Relaxed structures: YGaSe2

One point defect at a time was put into YGaSe2: Se-on-Ga antisite; Y vacancy. The perfect cell has 28 atoms. Its lattice was held, and the atoms relaxed.

YGaSe2 (R-3m), relaxed in r2SCAN (VASP):
{"group": "R-3m", "cell": {"a": 4.116, "c": 21.69}, "sites": [["Ga", "3b", 0, 0, 0.5], ["Se", "6c", 0, 0, 0.2587], ["Y", "3a", 0, 0, 0]]}

YGaSe2 (R-3m), relaxed in MS0 (VASP):
{"group": "R-3m", "cell": {"a": 4.128, "c": 21.651}, "sites": [["Ga", "3b", 0, 0, 0.5], ["Se", "6c", 0, 0, 0.2585], ["Y", "3a", 0, 0, 0]]}

A neutral Se-on-Ga antisite in YGaSe2 (R-3m), 28-atom cell, spin-polarized, relaxed in r2SCAN (VASP):
{"group": "R-3", "cell": {"a": 10.889, "c": 21.69}, "sites": [["Ga", "18f", 0.0486, 0.2398, 0.1675], ["Se", "3b", 0, 0, 0.5], ["Se", "6c", 0, 0, 0.2595], ["Se", "18f", 0.0472, 0.2378, 0.9253], ["Se", "18f", 0.0501, 0.244, 0.4072], ["Y", "3a", 0, 0, 0], ["Y", "18f", 0.0504, 0.2382, 0.6657]]}

A neutral Se-on-Ga antisite in YGaSe2 (R-3m), 28-atom cell, spin-polarized, relaxed in PBEsol (GPAW):
{"group": "R-3", "cell": {"a": 10.661, "c": 21.331}, "sites": [["Ga", "18f", 0.0482, 0.809, 0.6671], ["Se", "3a", 0, 0, 0], ["Se", "6c", 0, 0, 0.2426], ["Se", "18f", 0.0475, 0.8097, 0.4231], ["Se", "18f", 0.0507, 0.805, 0.9094], ["Y", "3b", 0, 0, 0.5], ["Y", "18f", 0.0507, 0.8126, 0.1653]]}

A neutral Se-on-Ga antisite in YGaSe2 (R-3m), 28-atom cell, spin-polarized, relaxed in MS0 (VASP):
{"group": "R-3", "cell": {"a": 10.921, "c": 21.651}, "sites": [["Ga", "18f", 0.047, 0.2387, 0.167], ["Se", "3b", 0, 0, 0.5], ["Se", "6c", 0, 0, 0.2594], ["Se", "18f", 0.0474, 0.2378, 0.9251], ["Se", "18f", 0.0501, 0.2441, 0.4075], ["Y", "3a", 0, 0, 0], ["Y", "18f", 0.0503, 0.238, 0.6655]]}

A neutral Y vacancy in YGaSe2 (R-3m), 28-atom cell, relaxed in r2SCAN (VASP):
{"group": "R-3", "cell": {"a": 10.889, "c": 21.69}, "sites": [["Ga", "3b", 0, 0, 0.5], ["Ga", "18f", 0.0356, 0.2315, 0.1816], ["Se", "6c", 0, 0, 0.2588], ["Se", "18f", 0.0502, 0.2418, 0.4091], ["Se", "18f", 0.0568, 0.2574, 0.9195], ["Y", "18f", 0.0511, 0.2458, 0.6638]]}

A neutral Y vacancy in YGaSe2 (R-3m), 28-atom cell, relaxed in PBEsol (GPAW):
{"group": "R-3", "cell": {"a": 10.661, "c": 21.331}, "sites": [["Ga", "3b", 0, 0, 0.5], ["Ga", "18f", 0.0348, 0.8031, 0.1713], ["Se", "6c", 0, 0, 0.2566], ["Se", "18f", 0.0477, 0.8063, 0.4115], ["Se", "18f", 0.0543, 0.8016, 0.9173], ["Y", "18f", 0.0509, 0.8071, 0.6651]]}
